Relaxed structures: HfSnO4

A uniaxial stress strained HfSnO4 along [001]. Positive strain is tensile. Indices refer to the conventional cell of the ordered crystal (Cmmm). On the tetragonal axes of the simpler crystal in which Sn and Hf aren't told apart, [001] is of the type <001>. The atoms and the rest of the lattice relaxed, so that the only stress is the imposed one.

HfSnO4 (Cmmm), -1% uniaxial strain along [001], relaxed in PBE (VASP):
{"group": "Cmmm", "cell": {"a": 6.873, "b": 6.916, "c": 3.19}, "sites": [["Hf", "2c", 0, 0.5, 0.5], ["O", "4g", 0.194, 0.5, 0], ["O", "4j", 0, 0.1956, 0.5], ["Sn", "2a", 0, 0, 0]]}

HfSnO4 (Cmmm), -0.5% uniaxial strain along [001], relaxed in PBE (VASP):
{"group": "Cmmm", "cell": {"a": 6.86, "b": 6.907, "c": 3.206}, "sites": [["Hf", "2c", 0, 0.5, 0.5], ["O", "4g", 0.1938, 0.5, 0], ["O", "4j", 0, 0.1954, 0.5], ["Sn", "2a", 0, 0, 0]]}

HfSnO4 (Cmmm), +0.5% uniaxial strain along [001], relaxed in PBE (VASP):
{"group": "Cmmm", "cell": {"a": 6.834, "b": 6.888, "c": 3.239}, "sites": [["Hf", "2c", 0, 0.5, 0.5], ["O", "4g", 0.1932, 0.5, 0], ["O", "4j", 0, 0.1951, 0.5], ["Sn", "2a", 0, 0, 0]]}

HfSnO4 (Cmmm), +1% uniaxial strain along [001], relaxed in PBE (VASP):
{"group": "Cmmm", "cell": {"a": 6.82, "b": 6.879, "c": 3.255}, "sites": [["Hf", "2c", 0, 0.5, 0.5], ["O", "4g", 0.193, 0.5, 0], ["O", "4j", 0, 0.1949, 0.5], ["Sn", "2a", 0, 0, 0]]}

HfSnO4 (Cmmm), +1% uniaxial strain along [001], other dimensions held, relaxed in PBE (VASP):
{"group": "Cmmm", "cell": {"a": 6.847, "b": 6.897, "c": 3.255}, "sites": [["Hf", "2c", 0, 0.5, 0.5], ["O", "4g", 0.1928, 0.5, 0], ["O", "4j", 0, 0.1949, 0.5], ["Sn", "2a", 0, 0, 0]]}
